Relaxed structures: Sr3Ru2O7

In Sr3Ru2O7, one Ru atom in 8 was replaced by Fe, Sb or Bi. All runs used one cell of 48 atoms, in which the atoms and the lattice relaxed.

Sr3Ru2O7 (Ccce), spin-polarized, relaxed in r2SCAN:
{"group": "Ccce", "origin": 2, "cell": {"a": 5.525, "b": 20.617, "c": 5.525}, "sites": [["O", "4a", 0, 0.25, 0.25], ["O", "8f", 0, 0.0555, 0.25], ["O", "16i", 0.2137, 0.154, 0.5363], ["Ru", "8f", 0, 0.1531, 0.25], ["Sr", "4b", 0, 0.25, 0.75], ["Sr", "8f", 0, 0.0642, 0.75]]}

Sr3Ru2O7 (Ccce), spin-polarized, relaxed in PBEsol:
{"group": "Ccce", "origin": 2, "cell": {"a": 5.474, "b": 20.574, "c": 5.474}, "sites": [["O", "4a", 0, 0.25, 0.25], ["O", "8f", 0, 0.0553, 0.25], ["O", "16i", 0.2093, 0.1538, 0.5408], ["Ru", "8f", 0, 0.1529, 0.25], ["Sr", "4b", 0, 0.25, 0.75], ["Sr", "8f", 0, 0.0636, 0.75]]}

Fe substituting for Ru in Sr3Ru2O7 (Ccce), 1 in 8, spin-polarized, relaxed in r2SCAN:
48
Lattice="-5.5296 -0.0051 -5.5295 5.5283 -0.0003 -5.5282 -2.7691 -10.2797 -0.0054" pbc="T T T"
O -1.578 -8.298 -9.879
O -1.231 -1.979 -9.815
Ru -2.769 -8.286 -8.3
Sr -0.009 -6.454 -8.303
O -2.771 -6.278 -8.305
O -0.002 -3.99 -8.289
Ru -0.002 -1.993 -8.294
O 0.004 -0.012 -8.294
Sr -2.776 -3.788 -8.246
Sr -2.762 -0.038 -8.243
O -1.19 -8.311 -7.117
O -1.488 -1.979 -7.025
O -4.259 -1.978 -6.811
O 1.223 -1.979 -6.769
O -3.97 -8.31 -6.726
O 1.582 -8.275 -6.715
O 2.794 -0.01 -5.563
O -5.532 -10.258 -5.528
Ru -5.536 -8.286 -5.534
Ru -0.002 -8.299 -5.533
Sr -2.769 -6.473 -5.526
Sr 2.772 -6.43 -5.528
O -5.546 -6.25 -5.538
O -0.014 -6.296 -5.518
O -2.763 -4.056 -5.531
O 2.739 -3.974 -5.508
Sr -5.477 -3.787 -5.53
Sr -0.059 -3.796 -5.535
Fe -2.766 -2.032 -5.531
Ru 2.762 -2 -5.529
Sr -5.483 -0.036 -5.531
Sr -0.051 -0.049 -5.529
O -1.581 -8.358 -4.341
O -1.27 -1.983 -4.252
O -4.348 -8.292 -3.963
O -4.045 -1.984 -4.036
O 1.521 -1.932 -3.992
O 1.181 -8.318 -3.949
Ru -2.768 -8.284 -2.766
Sr 0.005 -6.451 -2.758
O -2.749 -6.276 -2.774
O 0.021 -3.984 -2.784
Sr -2.765 -3.795 -2.83
Ru -0.001 -1.989 -2.766
Sr -2.765 -0.047 -2.812
O -0.036 -0.009 -2.737
O -1.189 -8.306 -1.576
O -1.524 -2.021 -1.538

Fe substituting for Ru in Sr3Ru2O7 (Ccce), 1 in 8, spin-polarized, relaxed in PBEsol:
48
Lattice="-5.4871 -0.0047 -5.4871 5.4866 0.0004 -5.4866 -2.7483 -10.2201 -0.0042" pbc="T T T"
O -1.587 -8.244 -9.824
O -1.205 -1.964 -9.764
Ru -2.748 -8.243 -8.236
Sr -0.007 -6.407 -8.235
O -2.753 -6.24 -8.238
O -0.004 -3.97 -8.227
Sr -2.753 -3.768 -8.18
Ru -0.001 -1.98 -8.231
Sr -2.739 -0.041 -8.173
O 0.011 -0.008 -8.233
O -1.16 -8.257 -7.081
O -1.496 -1.961 -6.962
O -3.918 -8.272 -6.654
O -4.217 -1.963 -6.737
O 1.199 -1.973 -6.694
O 1.589 -8.226 -6.643
O -5.495 -10.197 -5.482
Ru -0.001 -8.257 -5.491
Ru -5.494 -8.232 -5.491
Sr -2.743 -6.434 -5.486
Sr 2.745 -6.38 -5.485
O -0.013 -6.254 -5.474
O -5.497 -6.21 -5.496
O -2.739 -4.034 -5.49
O 2.721 -3.954 -5.463
Sr -5.431 -3.765 -5.489
Sr -0.063 -3.777 -5.49
Fe -2.745 -2.015 -5.489
Ru 2.742 -1.982 -5.488
Sr -0.056 -0.055 -5.483
Sr -5.435 -0.039 -5.489
O 2.77 -0.009 -5.522
O -1.588 -8.306 -4.329
O -1.27 -1.967 -4.24
O -3.993 -1.973 -4.013
O 1.151 -8.271 -3.9
O -4.335 -8.248 -3.91
O 1.534 -1.924 -3.945
O -2.73 -6.238 -2.755
O 0.019 -3.965 -2.763
Sr -2.746 -3.778 -2.813
Sr -2.745 -0.052 -2.796
Ru -2.748 -8.24 -2.744
Sr 0.003 -6.406 -2.744
Ru -0.001 -1.977 -2.744
O -0.033 -0.006 -2.717
O -1.16 -8.257 -1.584
O -1.536 -2.01 -1.542

Sb substituting for Ru in Sr3Ru2O7 (Ccce), 1 in 8, spin-polarized, relaxed in r2SCAN:
48
Lattice="-5.5494 -0.0007 -5.5483 5.5462 -0.0016 -5.5451 -2.7731 -10.3258 -0.0029" pbc="T T T"
O -1.167 -1.98 -9.95
O -1.553 -8.373 -9.897
Sr -2.756 -3.869 -8.412
Sr 0.007 -10.284 -8.292
Ru -2.776 -8.325 -8.322
Sr -0.003 -6.503 -8.321
O -2.767 -6.304 -8.34
O 0.005 -3.994 -8.324
Ru -0.003 -1.997 -8.319
O -0.015 -0.033 -8.306
O -1.693 -2.003 -7.19
O -1.222 -8.334 -7.111
O 1.56 -8.36 -6.766
O -3.997 -8.319 -6.747
O 1.16 -1.981 -6.689
O -4.416 -1.977 -6.633
Sr -2.747 -10.287 -5.552
Ru -5.549 -8.294 -5.55
Sr 2.775 -6.536 -5.55
O 0.012 -6.309 -5.552
Sr -5.638 -3.855 -5.571
O -2.747 -0.055 -5.556
O -0.012 -10.32 -5.542
Sr 2.74 -10.299 -5.544
Ru -0.002 -8.318 -5.548
Sr -2.776 -6.501 -5.543
O -5.57 -6.291 -5.547
O -2.787 -4.013 -5.542
O 2.773 -4.026 -5.55
Sr 0.09 -3.862 -5.528
Sb -2.774 -2.029 -5.548
Ru 2.77 -1.975 -5.547
O -1.131 -1.996 -4.464
O -1.564 -8.322 -4.333
O -4.341 -8.331 -3.986
O 1.218 -8.343 -3.985
O -3.858 -1.969 -3.907
O 1.63 -1.99 -3.935
Sr -0.006 -10.299 -2.804
Ru -2.774 -8.321 -2.776
Sr -0.001 -6.51 -2.772
O -2.776 -6.3 -2.76
O 0 -3.996 -2.769
Ru 0 -1.998 -2.775
O 0.001 -0.033 -2.79
Sr -2.795 -3.858 -2.689
O -1.207 -8.355 -1.566
O -1.631 -1.973 -1.611

Sb substituting for Ru in Sr3Ru2O7 (Ccce), 1 in 8, spin-polarized, relaxed in PBEsol:
48
Lattice="-5.4944 -0.0009 -5.4937 5.4936 -0.0005 -5.4929 -2.7474 -10.3221 -0.0015" pbc="T T T"
O -1.132 -1.986 -9.857
O -1.574 -8.372 -9.822
O -2.739 -6.307 -8.259
Sr -2.727 -3.887 -8.338
Sr 0.014 -10.274 -8.194
Ru -2.748 -8.322 -8.241
Sr 0.002 -6.484 -8.241
O 0.007 -4.002 -8.245
Ru -0.001 -1.996 -8.239
O -0.013 -0.019 -8.223
O -1.698 -1.999 -7.167
O -1.175 -8.32 -7.067
O 1.569 -8.352 -6.67
O -3.919 -8.315 -6.658
O 1.128 -1.99 -6.621
O -4.418 -1.973 -6.544
Sr -2.705 -10.278 -5.508
O -0.014 -10.315 -5.488
Sr 2.697 -10.293 -5.481
Ru -5.495 -8.289 -5.495
Ru -0.002 -8.304 -5.494
Sr -2.748 -6.488 -5.493
Sr 2.749 -6.525 -5.494
O -5.513 -6.287 -5.49
O 0.013 -6.298 -5.497
O -2.757 -4.024 -5.485
O 2.747 -4.042 -5.496
Sr -5.591 -3.873 -5.517
Sr 0.097 -3.877 -5.472
Sb -2.746 -2.028 -5.493
Ru 2.744 -1.991 -5.493
O -2.719 -0.038 -5.511
O -1.073 -1.983 -4.445
O -1.575 -8.311 -4.322
O -4.33 -8.329 -3.92
O 1.172 -8.331 -3.92
O 1.618 -1.999 -3.875
O -3.796 -1.961 -3.821
Sr -0.014 -10.291 -2.791
O 0.005 -0.018 -2.761
Ru -2.748 -8.32 -2.748
Sr -0.003 -6.49 -2.746
O -2.752 -6.304 -2.732
O -0.003 -4.004 -2.743
Sr -2.769 -3.876 -2.654
Ru 0 -1.996 -2.748
O -1.165 -8.343 -1.577
O -1.618 -1.98 -1.617

Bi substituting for Ru in Sr3Ru2O7 (Ccce), 1 in 8, spin-polarized, relaxed in r2SCAN:
48
Lattice="-5.5954 -0.0263 -5.5684 5.5931 -0.0231 -5.5661 -2.8003 -10.3731 -0.0478" pbc="T T T"
O -1.148 -2.073 -10.008
O -1.517 -8.586 -9.913
O -2.698 -6.392 -8.482
Sr -2.821 -3.971 -8.528
Sr 0.046 -10.29 -8.356
Ru -2.805 -8.401 -8.391
Sr -0.045 -6.558 -8.37
O 0.094 -4.046 -8.366
Ru -0.009 -2.032 -8.351
O -0.159 -0.06 -8.277
O -1.711 -2.162 -7.369
O -1.286 -8.436 -7.128
O 1.526 -8.387 -6.873
O -4.101 -8.186 -6.889
O 1.138 -1.986 -6.708
O -4.601 -1.849 -6.681
Sr -5.693 -3.921 -5.659
Sr -2.721 -10.352 -5.608
O 0.049 -10.395 -5.622
O -5.251 -10.309 -5.608
Sr 2.685 -10.324 -5.573
Ru -5.603 -8.352 -5.605
Ru -0.004 -8.38 -5.603
Sr -2.772 -6.605 -5.554
Sr 2.818 -6.619 -5.592
O -5.785 -6.352 -5.609
O -0.029 -6.383 -5.609
O 2.747 -4.064 -5.587
Sr 0.137 -3.952 -5.619
Bi -2.811 -2.084 -5.571
Ru 2.796 -2.009 -5.585
O -2.991 -4.217 -5.522
O -0.994 -2.15 -4.489
O -1.52 -8.433 -4.323
O 1.267 -8.366 -4.08
O -4.332 -8.187 -4.087
O 1.654 -1.949 -3.932
O -3.909 -1.839 -3.771
Sr 0.004 -10.348 -2.853
O -0.133 -0.034 -2.877
Ru -2.796 -8.374 -2.816
Sr -0.023 -6.576 -2.783
O 0.095 -4.027 -2.752
Ru -0.005 -2.009 -2.803
O -2.689 -6.359 -2.743
Sr -2.844 -3.916 -2.739
O -1.656 -2.048 -1.666
O -1.267 -8.536 -1.54

Bi substituting for Ru in Sr3Ru2O7 (Ccce), 1 in 8, spin-polarized, relaxed in PBEsol:
48
Lattice="-5.5696 -0.0396 -5.5226 5.5672 -0.0296 -5.5202 -2.7936 -10.3248 -0.0661" pbc="T T T"
O -1.129 -2.1 -9.939
O -1.525 -8.595 -9.849
Sr -2.832 -3.984 -8.484
O -2.658 -6.384 -8.438
Sr 0.066 -10.239 -8.301
Ru -2.801 -8.38 -8.333
Sr -0.062 -6.529 -8.315
O 0.118 -4.049 -8.304
Ru -0.014 -2.038 -8.282
O -0.206 -0.063 -8.188
O -1.71 -2.214 -7.34
O -1.27 -8.429 -7.094
O -4.088 -8.098 -6.854
O 1.525 -8.336 -6.812
O 1.123 -1.988 -6.648
O -4.611 -1.83 -6.628
Sr -2.684 -10.329 -5.577
O -5.16 -10.243 -5.595
Ru -5.581 -8.328 -5.573
Ru -0.01 -8.346 -5.573
Sr 2.81 -6.594 -5.551
O -0.061 -6.359 -5.582
O -5.792 -6.33 -5.576
Sr 0.133 -3.959 -5.6
Sr -5.665 -3.927 -5.633
Sr 2.654 -10.282 -5.528
Sr -2.758 -6.582 -5.507
O 2.716 -4.063 -5.545
Bi -2.803 -2.087 -5.523
Ru 2.785 -2.021 -5.546
O 2.868 -0.034 -5.535
O -3.028 -4.23 -5.434
O -0.948 -2.159 -4.474
O -1.526 -8.423 -4.317
O 1.238 -8.305 -4.051
O -4.322 -8.121 -4.055
O 1.659 -1.922 -3.889
O -3.9 -1.775 -3.713
O -0.163 -0.028 -2.859
Sr 0.001 -10.306 -2.841
Ru -2.787 -8.343 -2.807
Sr -0.043 -6.541 -2.761
Ru -0.007 -2.007 -2.788
O -2.655 -6.34 -2.728
O 0.122 -4.021 -2.739
Sr -2.858 -3.914 -2.737
O -1.658 -2.072 -1.676
O -1.262 -8.523 -1.551
